Relaxed structures: MgBe2ZnSe4

In MgBe2ZnSe4, a fraction x of the Se atoms was replaced by S. Every composition used one cell of 8 atoms with 4 of these sites, and the atoms and the lattice relaxed.

MgBe2ZnSe4 (P-42m), relaxed in PBEsol+U (VASP):
{"group": "P-42m", "cell": {"a": 5.396, "c": 5.553}, "sites": [["Be", "2f", 0, 0.5, 0.5], ["Mg", "1d", 0.5, 0.5, 0], ["Se", "4n", 0.2427, 0.2427, 0.2802], ["Zn", "1a", 0, 0, 0]]}

MgBe2ZnSe4 (P-42m), relaxed in r2SCAN+D3(BJ)-ATM (our DFT code):
{"group": "P-42m", "cell": {"a": 5.41, "c": 5.579}, "sites": [["Be", "2f", 0, 0.5, 0.5], ["Mg", "1d", 0.5, 0.5, 0], ["Se", "4n", 0.2452, 0.2452, 0.2809], ["Zn", "1a", 0, 0, 0]]}

MgBe2ZnSe4 (P-42m), relaxed in mBEEF (VASP):
{"group": "P-42m", "cell": {"a": 5.441, "c": 5.597}, "sites": [["Be", "2f", 0, 0.5, 0.5], ["Mg", "1d", 0.5, 0.5, 0], ["Se", "4n", 0.2463, 0.2463, 0.2817], ["Zn", "1a", 0, 0, 0]]}

MgBe2ZnSe3S (Cm), relaxed in PBEsol (our DFT code):
{"group": "Cm", "cell": {"a": 7.566, "b": 7.502, "c": 5.507, "beta": 90.42}, "sites": [["Be", "4b", 0.2488, 0.2572, 0.5061], ["Mg", "2a", 0.0109, 0.5, 0.9898], ["S", "2a", 0.2576, 0.5, 0.7147], ["Se", "2a", 0.244, 0, 0.721], ["Se", "4b", 0.4974, 0.2539, 0.2835], ["Zn", "2a", 0.4951, 0.5, 0.9952]]}

MgBe2ZnSe3S (Cm), relaxed in r2SCAN+D3(BJ)-ATM (our DFT code):
{"group": "Cm", "cell": {"a": 7.577, "b": 7.52, "c": 5.508, "beta": 90.34}, "sites": [["Be", "4b", 0.249, 0.2571, 0.5059], ["Mg", "2a", 0.0101, 0.5, 0.9905], ["S", "2a", 0.2564, 0.5, 0.7162], ["Se", "2a", 0.2447, 0, 0.7223], ["Se", "4b", 0.4978, 0.2535, 0.2821], ["Zn", "2a", 0.495, 0.5, 0.995]]}

MgBe2ZnSe3S (Cm), relaxed in mBEEF (VASP):
{"group": "Cm", "cell": {"a": 7.612, "b": 7.539, "c": 5.53, "beta": 90.13}, "sites": [["Be", "4b", 0.249, 0.2572, 0.5059], ["Mg", "2a", 0.0088, 0.5, 0.9949], ["S", "2a", 0.2534, 0.5, 0.7167], ["Se", "2a", 0.2476, 0, 0.7212], ["Se", "4b", 0.4983, 0.2543, 0.2834], ["Zn", "2a", 0.4956, 0.5, 0.9885]]}

MgBe2ZnSe2S2 (P2), relaxed in PBEsol (our DFT code):
{"group": "P2", "cell": {"a": 5.258, "b": 5.248, "c": 5.439, "beta": 90.56}, "sites": [["Be", "1b", 0, 0.5115, 0.5], ["Be", "1d", 0.5, 0.9836, 0.5], ["Mg", "1c", 0.5, 0.522, 0], ["S", "2e", 0.2414, 0.7537, 0.2866], ["Se", "2e", 0.2481, 0.2429, 0.7199], ["Zn", "1a", 0, 0.9899, 0]]}

MgBe2ZnSe2S2 (P2), relaxed in PBEsol+U (VASP):
{"group": "P2", "cell": {"a": 5.252, "b": 5.241, "c": 5.408, "beta": 90.58}, "sites": [["Be", "1b", 0, 0.5115, 0.5], ["Be", "1d", 0.5, 0.9846, 0.5], ["Mg", "1c", 0.5, 0.5219, 0], ["S", "2e", 0.2395, 0.7559, 0.2843], ["Se", "2e", 0.2459, 0.2409, 0.7225], ["Zn", "1a", 0, 0.9882, 0]]}

MgBe2ZnSe2S2 (P2), relaxed in r2SCAN+D3(BJ)-ATM (our DFT code):
{"group": "P2", "cell": {"a": 5.268, "b": 5.259, "c": 5.441, "beta": 90.46}, "sites": [["Be", "1b", 0, 0.5118, 0.5], ["Be", "1d", 0.5, 0.9843, 0.5], ["Mg", "1c", 0.5, 0.5204, 0], ["S", "2e", 0.2427, 0.7531, 0.2851], ["Se", "2e", 0.2482, 0.2437, 0.7212], ["Zn", "1a", 0, 0.9898, 0]]}

MgBe2ZnSeS3 (Cm), relaxed in PBEsol (our DFT code):
{"group": "Cm", "cell": {"a": 7.301, "b": 7.359, "c": 5.365, "beta": 90.37}, "sites": [["Be", "4b", 0.2488, 0.2568, 0.4942], ["Mg", "2a", 0.0108, 0.5, 0.0099], ["S", "2a", 0.2549, 0.5, 0.7121], ["S", "4b", 0.4975, 0.2568, 0.283], ["Se", "2a", 0.2467, 0, 0.7186], ["Zn", "2a", 0.495, 0.5, 0.005]]}

MgBe2ZnSeS3 (Cm), relaxed in r2SCAN+D3(BJ)-ATM (our DFT code):
{"group": "Cm", "cell": {"a": 7.32, "b": 7.371, "c": 5.368, "beta": 90.3}, "sites": [["Be", "4b", 0.2491, 0.2566, 0.4944], ["Mg", "2a", 0.0101, 0.5, 0.0092], ["S", "2a", 0.2542, 0.5, 0.7136], ["S", "4b", 0.4979, 0.2558, 0.2817], ["Se", "2a", 0.2469, 0, 0.7199], ["Zn", "2a", 0.4949, 0.5, 0.0052]]}

MgBe2ZnS4 (P-42m), relaxed in PBEsol (our DFT code):
{"group": "P-42m", "cell": {"a": 5.113, "c": 5.295}, "sites": [["Be", "2f", 0, 0.5, 0.5], ["Mg", "1d", 0.5, 0.5, 0], ["S", "4n", 0.2444, 0.2444, 0.2843], ["Zn", "1a", 0, 0, 0]]}

MgBe2ZnS4 (P-42m), relaxed in PBEsol+U (VASP):
{"group": "P-42m", "cell": {"a": 5.104, "c": 5.259}, "sites": [["Be", "2f", 0, 0.5, 0.5], ["Mg", "1d", 0.5, 0.5, 0], ["S", "4n", 0.2421, 0.2421, 0.2817], ["Zn", "1a", 0, 0, 0]]}

MgBe2ZnS4 (P-42m), relaxed in r2SCAN+D3(BJ)-ATM (our DFT code):
{"group": "P-42m", "cell": {"a": 5.123, "c": 5.298}, "sites": [["Be", "2f", 0, 0.5, 0.5], ["Mg", "1d", 0.5, 0.5, 0], ["S", "4n", 0.2451, 0.2451, 0.283], ["Zn", "1a", 0, 0, 0]]}

MgBe2ZnS4 (P-42m), relaxed in mBEEF (VASP):
{"group": "P-42m", "cell": {"a": 5.135, "c": 5.332}, "sites": [["Be", "2f", 0, 0.5, 0.5], ["Mg", "1d", 0.5, 0.5, 0], ["S", "4n", 0.2463, 0.2463, 0.2837], ["Zn", "1a", 0, 0, 0]]}
